Relaxed structures: V3Zn2N

Films of V3Zn2N with (001) faces were cut to different thicknesses. Each has the bulk's composition, and bare surfaces. The in-plane lattice was held at the bulk's, and all atoms relaxed.

V3Zn2N (P4132), relaxed in r2SCAN:
{"group": "P4_132", "cell": {"a": 6.521}, "sites": [["N", "4a", 0.125, 0.625, 0.875], ["V", "12d", 0.0377, 0.875, 0.7123], ["Zn", "8c", 0.0731, 0.0731, 0.0731]]}

V3Zn2N (P4132), relaxed in PBEsol:
{"group": "P4_132", "cell": {"a": 6.484}, "sites": [["N", "4a", 0.125, 0.625, 0.875], ["V", "12d", 0.0378, 0.875, 0.7122], ["Zn", "8c", 0.0726, 0.0726, 0.0726]]}

V3Zn2N (P4132), relaxed in r2SCAN+rVV10:
{"group": "P4_132", "cell": {"a": 6.503}, "sites": [["N", "4a", 0.125, 0.625, 0.875], ["V", "12d", 0.038, 0.875, 0.712], ["Zn", "8c", 0.0729, 0.0729, 0.0729]]}

The (001) surface of V3Zn2N (P4132), 4.9 Å film, relaxed in r2SCAN:
18
Lattice="6.5209 0 0 0 6.5209 0 0 0 17.3756" pbc="T T F"
V 2.325 4.856 6.645
Zn 3.786 0.558 6.696
Zn 2.032 2.235 7.156
N 0.784 5.655 7.162
V 4.592 2.896 7.353
V 6.325 0.713 7.667
V 0.251 3.982 8.087
Zn 4.441 5.36 8.262
N 5.835 2.316 8.688
V 1.948 6.203 8.688
Zn 2.791 3.71 9.114
V 4.17 1.379 9.289
V 0.917 1.826 9.708
V 5.255 3.559 10.023
N 2.496 0.847 10.214
Zn 5.916 6.119 10.22
Zn 1.072 4.365 10.68
V 3.295 5.826 10.73

The (001) surface of V3Zn2N (P4132), 4.9 Å film, relaxed in PBEsol:
18
Lattice="6.4842 0 0 0 6.4842 0 0 0 17.3756" pbc="T T F"
V 2.314 4.816 6.648
Zn 3.759 0.557 6.69
N 0.796 5.626 7.149
Zn 2.013 2.217 7.188
V 4.558 2.881 7.364
V 6.289 0.695 7.681
V 0.239 3.968 8.095
Zn 4.413 5.333 8.252
N 5.807 2.298 8.688
V 1.934 6.171 8.688
Zn 2.772 3.693 9.124
V 4.137 1.382 9.28
V 0.926 1.816 9.694
V 5.224 3.547 10.011
N 2.48 0.825 10.226
Zn 5.889 6.092 10.188
Zn 1.064 4.346 10.686
V 3.289 5.792 10.728

The (001) surface of V3Zn2N (P4132), 4.9 Å film, relaxed in r2SCAN+rVV10:
18
Lattice="6.5034 0 0 0 6.5034 0 0 0 17.3756" pbc="T T F"
V 2.324 4.84 6.643
Zn 3.777 0.555 6.698
Zn 2.026 2.225 7.166
N 0.783 5.641 7.16
V 4.579 2.894 7.349
V 6.307 0.712 7.667
V 0.251 3.974 8.089
Zn 4.43 5.346 8.265
N 5.816 2.313 8.688
V 1.943 6.186 8.688
Zn 2.783 3.7 9.111
V 4.155 1.375 9.286
V 0.914 1.823 9.709
V 5.236 3.551 10.027
N 2.488 0.842 10.216
Zn 5.904 6.103 10.21
Zn 1.071 4.353 10.677
V 3.289 5.806 10.732

The (001) surface of V3Zn2N (P4132), 6.5 Å film, relaxed in r2SCAN:
24
Lattice="6.5209 0 0 0 6.5209 0 0 0 18.9966" pbc="T T F"
Zn 3.793 0.601 6.675
V 2.338 4.9 6.679
Zn 2.024 2.281 7.104
N 0.802 5.719 7.129
V 4.642 2.924 7.32
V 6.327 0.755 7.619
V 0.23 4.075 8.071
Zn 4.413 5.368 8.264
N 5.788 2.388 8.696
V 1.919 6.249 8.741
Zn 2.752 3.717 9.032
V 4.098 1.397 9.291
V 0.838 1.864 9.706
Zn 6.012 6.064 9.964
N 2.528 0.873 10.3
V 5.179 3.533 10.256
Zn 1.152 4.414 10.733
V 3.49 5.706 10.925
V 3.066 2.505 11.378
V 1.381 0.336 11.677
Zn 5.284 0.98 11.893
N 4.063 4.062 11.867
Zn 0.533 2.66 12.322
V 5.598 4.882 12.318

The (001) surface of V3Zn2N (P4132), 6.5 Å film, relaxed in PBEsol:
24
Lattice="6.4842 0 0 0 6.4842 0 0 0 18.9966" pbc="T T F"
Zn 3.763 0.595 6.678
V 2.336 4.848 6.691
Zn 1.999 2.255 7.136
N 0.826 5.681 7.138
V 4.604 2.914 7.33
V 6.284 0.728 7.637
V 0.218 4.048 8.081
Zn 4.388 5.339 8.266
N 5.764 2.365 8.693
V 1.906 6.231 8.747
Zn 2.737 3.701 9.04
V 4.081 1.389 9.282
V 0.839 1.853 9.714
Zn 5.979 6.025 9.957
V 5.148 3.496 10.249
N 2.522 0.877 10.304
Zn 1.145 4.387 10.731
V 3.46 5.678 10.916
V 3.042 2.514 11.36
V 1.362 0.328 11.667
Zn 5.241 0.987 11.861
N 4.068 4.045 11.859
Zn 0.521 2.647 12.319
V 5.578 4.879 12.306

The (001) surface of V3Zn2N (P4132), 6.5 Å film, relaxed in r2SCAN+rVV10:
24
Lattice="6.5034 0 0 0 6.5034 0 0 0 18.9966" pbc="T T F"
Zn 3.785 0.594 6.677
V 2.334 4.878 6.679
Zn 2.02 2.266 7.124
N 0.801 5.7 7.129
V 4.626 2.921 7.316
V 6.309 0.753 7.616
V 0.232 4.063 8.077
Zn 4.401 5.353 8.269
N 5.769 2.38 8.694
V 1.914 6.234 8.742
Zn 2.746 3.708 9.037
V 4.084 1.39 9.287
V 0.833 1.861 9.709
Zn 5.997 6.047 9.96
N 2.518 0.872 10.303
V 5.165 3.521 10.254
Zn 1.149 4.402 10.728
V 3.484 5.692 10.92
V 3.057 2.499 11.381
V 1.374 0.331 11.681
Zn 5.272 0.986 11.872
N 4.053 4.055 11.868
Zn 0.533 2.658 12.319
V 5.586 4.877 12.318

The (001) surface of V3Zn2N (P4132), 8.1 Å film, relaxed in r2SCAN:
30
Lattice="6.5209 0 0 0 6.5209 0 0 0 20.6177" pbc="T T F"
Zn 3.785 0.569 6.654
V 2.316 4.882 6.656
Zn 2.015 2.251 7.133
N 0.782 5.695 7.146
V 4.607 2.93 7.304
V 6.327 0.756 7.618
V 0.235 4.04 8.107
Zn 4.405 5.355 8.255
N 5.752 2.399 8.706
V 1.912 6.257 8.729
Zn 2.756 3.718 9.012
V 4.081 1.376 9.233
V 0.823 1.861 9.706
Zn 6.017 6.025 9.953
N 2.476 0.846 10.309
V 5.129 3.499 10.309
Zn 1.134 4.387 10.664
V 3.492 5.714 10.911
V 3.006 2.451 11.384
Zn 5.348 1.126 11.606
V 1.366 0.282 11.889
N 4.029 4.122 11.912
Zn 0.465 2.775 12.363
V 5.671 5.125 12.511
V 2.386 4.697 13
V 4.56 2.977 13.314
Zn 3.881 0.385 13.484
N 0.804 5.672 13.471
V 6.512 0.686 13.962
Zn 2.199 2.154 13.964

The (001) surface of V3Zn2N (P4132), 8.1 Å film, relaxed in PBEsol:
30
Lattice="6.4842 0 0 0 6.4842 0 0 0 20.6177" pbc="T T F"
Zn 3.762 0.574 6.662
V 2.311 4.837 6.675
Zn 1.995 2.229 7.168
N 0.793 5.656 7.153
V 4.577 2.923 7.32
V 6.294 0.742 7.644
V 0.23 4.019 8.119
Zn 4.381 5.331 8.253
N 5.722 2.385 8.717
V 1.894 6.229 8.739
Zn 2.745 3.697 9.027
V 4.061 1.37 9.237
V 0.82 1.849 9.716
Zn 5.984 5.988 9.951
N 2.467 0.846 10.309
V 5.096 3.475 10.309
Zn 1.125 4.363 10.667
V 3.47 5.683 10.902
V 2.991 2.44 11.381
Zn 5.318 1.124 11.59
V 1.366 0.273 11.879
N 4.006 4.101 11.901
Zn 0.468 2.76 12.365
V 5.64 5.093 12.499
V 2.363 4.672 12.973
V 4.544 2.956 13.298
Zn 3.85 0.374 13.449
N 0.793 5.656 13.464
V 6.458 0.69 13.943
Zn 2.195 2.141 13.955

The (001) surface of V3Zn2N (P4132), 8.1 Å film, relaxed in r2SCAN+rVV10:
30
Lattice="6.5034 0 0 0 6.5034 0 0 0 20.6177" pbc="T T F"
Zn 3.776 0.564 6.66
V 2.314 4.862 6.658
N 0.781 5.677 7.148
Zn 2.011 2.238 7.152
V 4.593 2.928 7.304
V 6.308 0.753 7.62
V 0.236 4.031 8.113
Zn 4.394 5.342 8.263
N 5.735 2.392 8.707
V 1.908 6.239 8.73
Zn 2.75 3.708 9.019
V 4.069 1.372 9.233
V 0.82 1.858 9.71
Zn 6.003 6.01 9.953
N 2.469 0.843 10.309
V 5.117 3.491 10.309
Zn 1.133 4.378 10.664
V 3.484 5.698 10.907
V 2.998 2.443 11.385
Zn 5.334 1.125 11.598
V 1.361 0.282 11.887
N 4.018 4.109 11.91
Zn 0.464 2.769 12.355
V 5.656 5.114 12.504
V 2.379 4.682 12.997
V 4.554 2.967 13.314
Zn 3.864 0.385 13.466
N 0.8 5.658 13.47
V 6.488 0.689 13.96
Zn 2.19 2.15 13.958

The (001) surface of V3Zn2N (P4132), 9.7 Å film, relaxed in r2SCAN:
36
Lattice="6.5209 0 0 0 6.5209 0 0 0 22.2387" pbc="T T F"
V 2.308 4.873 6.649
Zn 3.786 0.566 6.656
Zn 2.014 2.242 7.132
N 0.78 5.692 7.137
V 4.609 2.92 7.295
V 6.324 0.753 7.611
V 0.235 4.039 8.097
Zn 4.402 5.346 8.248
N 5.754 2.388 8.694
V 1.905 6.24 8.734
Zn 2.758 3.702 9.01
V 4.08 1.367 9.244
V 0.818 1.853 9.711
Zn 6.016 6.02 9.95
N 2.451 0.826 10.321
V 5.125 3.492 10.293
Zn 1.137 4.395 10.641
V 3.501 5.691 10.866
V 3.02 2.43 11.372
Zn 5.384 1.134 11.598
V 1.396 0.232 11.945
N 4.07 4.086 11.918
Zn 0.504 2.759 12.289
V 5.703 5.114 12.528
V 2.441 4.628 12.994
Zn 3.763 0.442 13.229
V 4.616 2.98 13.505
N 0.766 5.648 13.545
Zn 2.119 2.086 13.991
V 6.286 0.779 14.142
V 0.197 4.014 14.627
V 1.912 6.18 14.943
N 5.741 2.431 15.102
Zn 4.507 5.503 15.107
V 4.213 1.612 15.59
Zn 2.735 3.826 15.583

The (001) surface of V3Zn2N (P4132), 9.7 Å film, relaxed in PBEsol:
36
Lattice="6.4842 0 0 0 6.4842 0 0 0 22.2387" pbc="T T F"
Zn 3.758 0.57 6.667
V 2.302 4.828 6.672
N 0.793 5.656 7.149
Zn 1.99 2.222 7.17
V 4.576 2.91 7.319
V 6.287 0.741 7.637
V 0.229 4.018 8.117
Zn 4.376 5.322 8.251
N 5.725 2.371 8.71
V 1.886 6.213 8.75
Zn 2.747 3.682 9.029
V 4.056 1.362 9.252
V 0.815 1.842 9.725
Zn 5.98 5.986 9.949
N 2.44 0.823 10.328
V 5.097 3.47 10.3
Zn 1.132 4.375 10.648
V 3.48 5.663 10.867
V 3.004 2.421 11.372
Zn 5.352 1.133 11.591
V 1.387 0.228 11.939
N 4.044 4.065 11.911
Zn 0.504 2.744 12.29
V 5.669 5.084 12.513
V 2.428 4.604 12.987
Zn 3.737 0.44 13.21
V 4.598 2.971 13.489
N 0.759 5.613 13.528
Zn 2.108 2.08 13.987
V 6.255 0.776 14.122
V 0.197 3.983 14.601
V 1.908 6.152 14.92
N 5.691 2.414 15.09
Zn 4.494 5.464 15.069
V 4.182 1.586 15.567
Zn 2.726 3.812 15.572

The (001) surface of V3Zn2N (P4132), 9.7 Å film, relaxed in r2SCAN+rVV10:
36
Lattice="6.5034 0 0 0 6.5034 0 0 0 22.2387" pbc="T T F"
Zn 3.778 0.561 6.664
V 2.308 4.855 6.653
N 0.78 5.674 7.141
Zn 2.01 2.23 7.151
V 4.595 2.918 7.298
V 6.306 0.751 7.616
V 0.236 4.029 8.105
Zn 4.392 5.333 8.258
N 5.738 2.381 8.698
V 1.901 6.224 8.738
Zn 2.752 3.693 9.018
V 4.067 1.363 9.246
V 0.816 1.851 9.717
Zn 6.003 6.006 9.952
N 2.444 0.823 10.323
V 5.115 3.485 10.295
Zn 1.136 4.385 10.645
V 3.494 5.676 10.865
V 3.01 2.425 11.373
Zn 5.368 1.133 11.594
V 1.389 0.233 11.944
N 4.06 4.075 11.915
Zn 0.501 2.754 12.287
V 5.687 5.103 12.522
V 2.436 4.615 12.993
Zn 3.751 0.441 13.221
V 4.602 2.972 13.501
N 0.766 5.633 13.541
Zn 2.111 2.082 13.981
V 6.267 0.777 14.134
V 0.198 4.002 14.623
V 1.908 6.17 14.941
N 5.724 2.422 15.098
Zn 4.493 5.482 15.088
V 4.196 1.603 15.585
Zn 2.725 3.813 15.575
